Crystal record: Mg2CdSnSe4 (Fmmm)

Mg2CdSnSe4 was derived from Mg2PbSnSe4 (Pmm2; itself made from PbSe by substitution) by replacing Pb by Cd, then rearranging the Mg and Cd atoms into a pattern of space group Fmmm.

How was it computed?
VASP relaxed the cell in r2SCAN, with PBE PAW potentials (Mg, Se, Cd, Sn_d), a 450 eV cutoff, Gaussian smearing of 0.1 eV. A copy was also relaxed with PBEsol (VASP) and the machine-learned potential SevenNet-l3i5.

Computing times, on virtual CPUs of a shared Intel Xeon server
Method | k-points | One run
r2SCAN (VASP) | 6×6×6 | 3.8 min on 8 CPUs
PBEsol (VASP) | 6×6×6 | 1.8 min on 6 CPUs
HSE06 (VASP) | 6×6×6 | 1.9 h on 16 CPUs
SevenNet-l3i5 | n/a | under 1 s on 1 CPU
One run is the wall time to compute the 16-atom cell from scratch, at fixed geometry with those k-points, plus any analysis of its bands, orbitals and charges, which differs between methods. HSE06 (VASP) takes its exact exchange from every second k-point along each axis.

The density of states is a broadened average over interpolated bands, and can be 20% or more from the value at the Fermi level itself.

Where are the atoms?
{"space_group": "Fmmm (No. 69)", "abc_angstrom": [7.974, 11.461, 16.085], "angles": [90, 90, 90], "sites": [["Mg", "8e", 0.25, 0.25, 0], ["Mg", "8i", 0, 0, 0.1223], ["Cd", "8i", 0, 0, 0.3784], ["Se", "8g", 0.2454, 0, 0], ["Se", "16m", 0, 0.2421, 0.1146], ["Se", "8d", 0.25, 0, 0.25], ["Sn", "8f", 0.25, 0.25, 0.25]]}

What does the calculation predict?
Property | r2SCAN | PBEsol | SevenNet-l3i5
Formation energy (eV/atom) | −0.946 | −0.821 | −0.794
Volume per atom (Å³) | 22.97 | 22.48 | 23.46
Bulk modulus (GPa) | n/a | n/a | 55
Density of states within 0.4 eV of E_F (states/eV per atom) | 0.07 | 0.10 | n/a

It has no band gap in r2SCAN, and the states at the Fermi level are mainly Se p and Sn s. It has none in HSE06 either.

What is known of its stability?
At 0 K, SevenNet-l3i5 finds no imaginary vibration in a supercell of 64 atoms.